Relaxed structures: Mo3Pt

Hydrostatic pressure was applied to Mo3Pt. The atoms and the lattice relaxed at each pressure.

Mo3Pt (Pm-3n), relaxed in LAK (VASP):
{"group": "Pm-3n", "cell": {"a": 5.048}, "sites": [["Mo", "6c", 0, 0.5, 0.25], ["Pt", "2a", 0, 0, 0]]}

Mo3Pt (Pm-3n), relaxed in mBEEF (VASP):
{"group": "Pm-3n", "cell": {"a": 4.945}, "sites": [["Mo", "6c", 0, 0.5, 0.25], ["Pt", "2a", 0, 0, 0]]}

Mo3Pt (Pm-3n), relaxed in HSE06 (VASP):
{"group": "Pm-3n", "cell": {"a": 4.961}, "sites": [["Mo", "6c", 0, 0.5, 0.25], ["Pt", "2a", 0, 0, 0]]}

Mo3Pt (Pm-3n), relaxed in AM05 (SIESTA):
{"group": "Pm-3n", "cell": {"a": 4.954}, "sites": [["Mo", "6c", 0, 0.5, 0.25], ["Pt", "2a", 0, 0, 0]]}

Mo3Pt (Pm-3n), at 5 GPa, relaxed in r2SCAN (VASP):
{"group": "Pm-3n", "cell": {"a": 4.962}, "sites": [["Mo", "6c", 0, 0.5, 0.25], ["Pt", "2a", 0, 0, 0]]}

Mo3Pt (Pm-3n), at 5 GPa, relaxed in PBEsol (GPAW):
{"group": "Pm-3n", "cell": {"a": 4.927}, "sites": [["Mo", "6c", 0, 0.5, 0.25], ["Pt", "2a", 0, 0, 0]]}

Mo3Pt (Pm-3n), at 5 GPa, relaxed in LAK (VASP):
{"group": "Pm-3n", "cell": {"a": 5.016}, "sites": [["Mo", "6c", 0, 0.5, 0.25], ["Pt", "2a", 0, 0, 0]]}

Mo3Pt (Pm-3n), at 5 GPa, relaxed in mBEEF (VASP):
{"group": "Pm-3n", "cell": {"a": 4.918}, "sites": [["Mo", "6c", 0, 0.5, 0.25], ["Pt", "2a", 0, 0, 0]]}

Mo3Pt (Pm-3n), at 5 GPa, relaxed in HSE06 (VASP):
{"group": "Pm-3n", "cell": {"a": 4.934}, "sites": [["Mo", "6c", 0, 0.5, 0.25], ["Pt", "2a", 0, 0, 0]]}

Mo3Pt (Pm-3n), at 5 GPa, relaxed in AM05 (SIESTA):
{"group": "Pm-3n", "cell": {"a": 4.927}, "sites": [["Mo", "6c", 0, 0.5, 0.25], ["Pt", "2a", 0, 0, 0]]}

Mo3Pt (Pm-3n), at 10 GPa, relaxed in r2SCAN (VASP):
{"group": "Pm-3n", "cell": {"a": 4.936}, "sites": [["Mo", "6c", 0, 0.5, 0.25], ["Pt", "2a", 0, 0, 0]]}

Mo3Pt (Pm-3n), at 10 GPa, relaxed in PBEsol (GPAW):
{"group": "Pm-3n", "cell": {"a": 4.902}, "sites": [["Mo", "6c", 0, 0.5, 0.25], ["Pt", "2a", 0, 0, 0]]}

Mo3Pt (Pm-3n), at 10 GPa, relaxed in LAK (VASP):
{"group": "Pm-3n", "cell": {"a": 4.987}, "sites": [["Mo", "6c", 0, 0.5, 0.25], ["Pt", "2a", 0, 0, 0]]}

Mo3Pt (Pm-3n), at 10 GPa, relaxed in mBEEF (VASP):
{"group": "Pm-3n", "cell": {"a": 4.892}, "sites": [["Mo", "6c", 0, 0.5, 0.25], ["Pt", "2a", 0, 0, 0]]}

Mo3Pt (Pm-3n), at 10 GPa, relaxed in HSE06 (VASP):
{"group": "Pm-3n", "cell": {"a": 4.909}, "sites": [["Mo", "6c", 0, 0.5, 0.25], ["Pt", "2a", 0, 0, 0]]}

Mo3Pt (Pm-3n), at 10 GPa, relaxed in AM05 (SIESTA):
{"group": "Pm-3n", "cell": {"a": 4.902}, "sites": [["Mo", "6c", 0, 0.5, 0.25], ["Pt", "2a", 0, 0, 0]]}

Mo3Pt (Pm-3n), at 20 GPa, relaxed in r2SCAN (VASP):
{"group": "Pm-3n", "cell": {"a": 4.888}, "sites": [["Mo", "6c", 0, 0.5, 0.25], ["Pt", "2a", 0, 0, 0]]}

Mo3Pt (Pm-3n), at 20 GPa, relaxed in PBEsol (GPAW):
{"group": "Pm-3n", "cell": {"a": 4.855}, "sites": [["Mo", "6c", 0, 0.5, 0.25], ["Pt", "2a", 0, 0, 0]]}

Mo3Pt (Pm-3n), at 20 GPa, relaxed in LDA (Quantum ESPRESSO):
{"group": "Pm-3n", "cell": {"a": 4.835}, "sites": [["Mo", "6c", 0, 0.5, 0.25], ["Pt", "2a", 0, 0, 0]]}

Mo3Pt (Pm-3n), at 20 GPa, relaxed in LAK (VASP):
{"group": "Pm-3n", "cell": {"a": 4.934}, "sites": [["Mo", "6c", 0, 0.5, 0.25], ["Pt", "2a", 0, 0, 0]]}

Mo3Pt (Pm-3n), at 20 GPa, relaxed in mBEEF (VASP):
{"group": "Pm-3n", "cell": {"a": 4.847}, "sites": [["Mo", "6c", 0, 0.5, 0.25], ["Pt", "2a", 0, 0, 0]]}

Mo3Pt (Pm-3n), at 20 GPa, relaxed in HSE06 (VASP):
{"group": "Pm-3n", "cell": {"a": 4.863}, "sites": [["Mo", "6c", 0, 0.5, 0.25], ["Pt", "2a", 0, 0, 0]]}

Mo3Pt (Pm-3n), at 20 GPa, relaxed in AM05 (SIESTA):
{"group": "Pm-3n", "cell": {"a": 4.857}, "sites": [["Mo", "6c", 0, 0.5, 0.25], ["Pt", "2a", 0, 0, 0]]}
